Relaxed structures: Cu2CdSnTe4

The amount of Mn in Cu2CdSnTe4 was varied, by putting it in place of one Cu atom in cells of 64, 40 and 16 atoms. In each cell the atoms and the lattice relaxed.

Mn substituting for Cu in Cu2CdSnTe4 (I-42m), 6.25% Mn, spin-polarized, relaxed in r2SCAN:
{"group": "I-4", "cell": {"a": 12.546, "c": 24.846}, "sites": [["Cd", "8g", 0.0003, 0.2496, 0.3747], ["Cd", "8g", 0.0032, 0.7464, 0.8731], ["Cu", "2b", 0, 0, 0.5], ["Cu", "2c", 0, 0.5, 0.25], ["Cu", "2d", 0, 0.5, 0.75], ["Cu", "4e", 0, 0, 0.2508], ["Cu", "4f", 0, 0.5, 0.5002], ["Cu", "8g", 0.2467, 0.7528, 0.4985], ["Cu", "8g", 0.2498, 0.2499, 0.75], ["Mn", "2a", 0, 0, 0], ["Sn", "8g", 0.0001, 0.7506, 0.625], ["Sn", "8g", 0.0026, 0.2529, 0.1263], ["Te", "8g", 0.1232, 0.6265, 0.6963], ["Te", "8g", 0.1235, 0.8751, 0.5542], ["Te", "8g", 0.1236, 0.374, 0.5542], ["Te", "8g", 0.124, 0.1255, 0.1968], ["Te", "8g", 0.1243, 0.1261, 0.6959], ["Te", "8g", 0.1245, 0.6246, 0.4461], ["Te", "8g", 0.1246, 0.6253, 0.1964], ["Te", "8g", 0.1309, 0.8685, 0.0571]]}

Mn substituting for Cu in Cu2CdSnTe4 (I-42m), 6.25% Mn, spin-polarized, relaxed in PBEsol:
{"group": "I-4", "cell": {"a": 12.423, "c": 24.602}, "sites": [["Cd", "8g", 0.0002, 0.2497, 0.3747], ["Cd", "8g", 0.0027, 0.7474, 0.8736], ["Cu", "2b", 0, 0, 0.5], ["Cu", "2c", 0, 0.5, 0.25], ["Cu", "2d", 0, 0.5, 0.75], ["Cu", "4e", 0, 0, 0.2506], ["Cu", "4f", 0, 0.5, 0.5001], ["Cu", "8g", 0.2473, 0.7523, 0.4987], ["Cu", "8g", 0.2498, 0.25, 0.75], ["Mn", "2a", 0, 0, 0], ["Sn", "8g", 0.0001, 0.7504, 0.625], ["Sn", "8g", 0.0022, 0.2523, 0.126], ["Te", "8g", 0.1238, 0.6253, 0.4467], ["Te", "8g", 0.1243, 0.1245, 0.4465], ["Te", "8g", 0.1243, 0.6255, 0.6969], ["Te", "8g", 0.1244, 0.3749, 0.5534], ["Te", "8g", 0.1247, 0.3747, 0.303], ["Te", "8g", 0.1247, 0.8752, 0.8027], ["Te", "8g", 0.125, 0.1253, 0.6966], ["Te", "8g", 0.1295, 0.1303, 0.9445]]}

Mn substituting for Cu in Cu2CdSnTe4 (I-42m), 10% Mn, spin-polarized, relaxed in r2SCAN:
{"group": "I-4", "cell": {"a": 14.054, "c": 12.451}, "sites": [["Cd", "2c", 0, 0.5, 0.25], ["Cd", "8g", 0.0986, 0.7967, 0.7534], ["Cu", "2a", 0, 0, 0], ["Cu", "8g", 0.1002, 0.3, 0.9995], ["Cu", "8g", 0.1006, 0.3034, 0.5031], ["Mn", "2b", 0, 0, 0.5], ["Sn", "2d", 0, 0.5, 0.75], ["Sn", "8g", 0.103, 0.7986, 0.2471], ["Te", "8g", 0.049, 0.6499, 0.1072], ["Te", "8g", 0.0502, 0.6488, 0.6086], ["Te", "8g", 0.0506, 0.1497, 0.8935], ["Te", "8g", 0.0521, 0.1575, 0.3861], ["Te", "8g", 0.2493, 0.7501, 0.3933]]}

Mn substituting for Cu in Cu2CdSnTe4 (I-42m), 10% Mn, spin-polarized, relaxed in PBEsol:
{"group": "I-4", "cell": {"a": 13.909, "c": 12.322}, "sites": [["Cd", "2c", 0, 0.5, 0.25], ["Cd", "8g", 0.0987, 0.7975, 0.7523], ["Cu", "2a", 0, 0, 0], ["Cu", "8g", 0.1, 0.3001, 0.9995], ["Cu", "8g", 0.1007, 0.3027, 0.5029], ["Mn", "2b", 0, 0, 0.5], ["Sn", "2d", 0, 0.5, 0.75], ["Sn", "8g", 0.1024, 0.7989, 0.2478], ["Te", "8g", 0.049, 0.6491, 0.106], ["Te", "8g", 0.0496, 0.15, 0.8945], ["Te", "8g", 0.0505, 0.6498, 0.607], ["Te", "8g", 0.0524, 0.1556, 0.3896], ["Te", "8g", 0.2494, 0.2497, 0.1058]]}

Mn substituting for Cu in Cu2CdSnTe4 (I-42m), 25% Mn, spin-polarized, relaxed in r2SCAN:
16
Lattice="-3.1562 3.1561 6.2836 3.1562 -3.1561 6.2836 6.3375 6.3375 0" pbc="T T T"
Te 1.491 1.616 1.741
Te 4.753 4.766 1.795
Mn 3.162 0.006 3.155
Cu 0.006 3.162 3.222
Te 4.805 1.673 4.546
Te 7.857 4.677 4.546
Te 1.608 4.751 4.476
Te 4.742 7.911 4.476
Cd 3.17 3.246 6.279
Sn 0.051 6.316 6.293
Sn 6.299 6.346 6.293
Cd 3.18 9.417 6.279
Te 1.678 1.553 8.025
Te 4.753 4.741 8.079
Cu 3.175 6.331 9.345
Cu 6.331 3.175 9.419

Mn substituting for Cu in Cu2CdSnTe4 (I-42m), 25% Mn, spin-polarized, relaxed in PBEsol:
16
Lattice="-3.1193 3.1152 6.1954 3.1193 -3.1152 6.1954 6.2628 6.2546 0" pbc="T T T"
Sn 3.135 3.134 0.006
Te 1.487 1.583 1.761
Te 4.694 4.71 1.779
Mn 3.125 0.006 3.097
Cu 3.137 6.249 3.105
Cu 0.006 3.121 3.184
Te 4.714 1.644 4.423
Te 7.799 4.623 4.423
Te 1.585 4.693 4.418
Te 4.69 7.804 4.418
Cd 3.129 3.179 6.194
Sn 6.259 6.248 6.201
Cd 3.146 9.318 6.194
Te 1.644 1.544 7.956
Te 4.7 4.672 7.974
Cu 3.137 6.249 9.211
